Computed properties of SrHfP2O8 (P-3m1)

SrHfP2O8 was derived from SrHfV2O8 (P-3m1) by replacing V by P.

How was it computed?
r2SCAN: meta-GGA DFT (our DFT code), gave the structure
HSE06: hybrid DFT (VASP), at the r2SCAN geometry
PBEsol: plane-wave DFT (our DFT code), relaxed for itself

Computing times, on virtual CPUs of a shared AMD EPYC server
Method | k-points | One run
r2SCAN (our DFT code) | 6×6×4 | 31 s on 1 CPU
PBEsol (our DFT code) | 6×6×4 | 16 s on 1 CPU
r2SCAN+D3(BJ) (our DFT code) | 6×6×4 | 24 s on 1 CPU
TM (VASP) | 6×6×4 | not given
HSE06 (VASP) | 3×3×2 | not given
DD-r2SCANH (VASP) | 3×3×2 | not given
HSE06+BSE (VASP) | 5×5×3 | not given
One run is the wall time to compute the 12-atom cell from scratch, at fixed geometry with those k-points, plus any analysis of its bands, orbitals and charges, which differs between methods. One run of DD-r2SCANH (VASP) leaves out the run for its permittivity. The time of a method with +BSE in its name includes its semilocal bands and screening, but not the run whose gap it borrows.

A machine-learned potential finds that this structure, once disturbed, distorts and gains at least 6 meV per atom. The formation energy's elemental references include orthorhombic P.

Where are the atoms?
data_SrHfP2O8
_symmetry_space_group_name_H-M 'P-3m1'
_symmetry_Int_Tables_number 164
_cell_length_a 5.229
_cell_length_b 5.229
_cell_length_c 7.061
_cell_angle_alpha 90
_cell_angle_beta 90
_cell_angle_gamma 120
loop_
_atom_site_label
_atom_site_fract_x
_atom_site_fract_y
_atom_site_fract_z
O1 0.3333 0.6667 0.0235
O2 0.1744 0.3487 0.3152
P1 0.3333 0.6667 0.2358
Sr1 0 0 0
Hf1 0 0 0.5

What does the calculation predict?
Property | Method and value
Band gap (eV) | r2SCAN gives 4.85, HSE06 gives 5.95, PBEsol gives 4.20
Formation energy (eV/atom) | r2SCAN gives −3.060, PBEsol gives −2.888
Volume per atom (Å³) | r2SCAN gives 13.93, PBEsol gives 13.88
Bulk modulus (GPa) | PBEsol gives 76
Harmonic-mean electron mass (m_e) | r2SCAN gives 0.722, PBEsol gives 0.665

In r2SCAN the gap is indirect; the valence edge is mainly O p; the conduction edge is mainly Hf d. The hybrid DD-r2SCANH in the program VASP disagrees on the band gap, giving 7.97 eV. Excitons were added by the Bethe-Salpeter equation (HSE06+BSE, in VASP), on PBEsol bands moved rigidly to the gap of HSE06. In tests, such excitons' binding energies lay up to 35% above those of published calculations. The ions are held still. In a polar crystal their screening weakens the real binding, at times severalfold if it is well under 1 eV. The equation's k-mesh and limited bands can put its refractive index 5% off, or 10% near the absorption edge. HSE06's gap is often 1 to 3 eV too narrow in a wide-gap crystal, and about 1 eV in a thin film, which puts the excitons too low by as much, and an index up to 15% too high. In HSE06+BSE, the lowest direct exciton's binding energy is 0.92 eV and the mean refractive index at 589 nm is 1.80. The binding energy counts from the smallest direct gap, and that exciton is dark or weak.

What is known of its stability?
At 0 K, r2SCAN finds it unstable, with imaginary vibration at the zone centre (down to 36i cm⁻¹).